Crystal record: Ta2Mo2CN (P2/m)

This crystal was modelled from Ta2W2CN (P2/m; itself made from Ta2N by substitution) by replacing W by Mo.

Structure relaxed by r2SCAN in the program VASP. Relaxed separately: PBEsol (Quantum ESPRESSO) and the machine-learned potential PET-MAD-S 1.6.

Computing times, on virtual CPUs of a shared server
Method | k-points | One run
r2SCAN (VASP) | 7×11×7 | not given
PBEsol (Quantum ESPRESSO) | 7×11×7 | 1.7 min on 8 CPUs
SCAN (VASP) | 7×11×7 | not given
PET-MAD-S 1.6 | n/a | under 1 s on 1 CPU
One run is the wall time to compute the 6-atom cell from scratch, at fixed geometry with those k-points, plus any analysis of its bands, orbitals and charges, which differs between methods.

The density of states is a broadened average over interpolated bands, and can be 20% or more from the value at the Fermi level itself. The formation energy's elemental references include diamond-cubic C.

data_Ta2Mo2CN
_symmetry_space_group_name_H-M 'P2/m'
_symmetry_Int_Tables_number 10
_cell_length_a 4.755
_cell_length_b 3.07
_cell_length_c 5.344
_cell_angle_alpha 90
_cell_angle_beta 90.13
_cell_angle_gamma 90
loop_
_atom_site_label
_atom_site_fract_x
_atom_site_fract_y
_atom_site_fract_z
C1 0 0 0
N1 0 0.5 0.5
Ta1 0.2522 0 0.6672
Mo1 0.2565 0.5 0.1534

Method | Formation energy (eV/atom) | Volume per atom (Å³) | Bulk modulus (GPa) | Density of states within 0.4 eV of E_F (states/eV per atom)
r2SCAN | −0.525 | 13.01 | n/a | 0.47
PBEsol | −0.556 | 12.74 | n/a | 0.48
PET-MAD-S 1.6 | −0.549 | 12.90 | 262 | n/a

It has no band gap in r2SCAN, and the states at the Fermi level are mainly Mo d and Ta d.

At 0 K, PET-MAD-S 1.6 finds no imaginary vibration in a supercell of 48 atoms.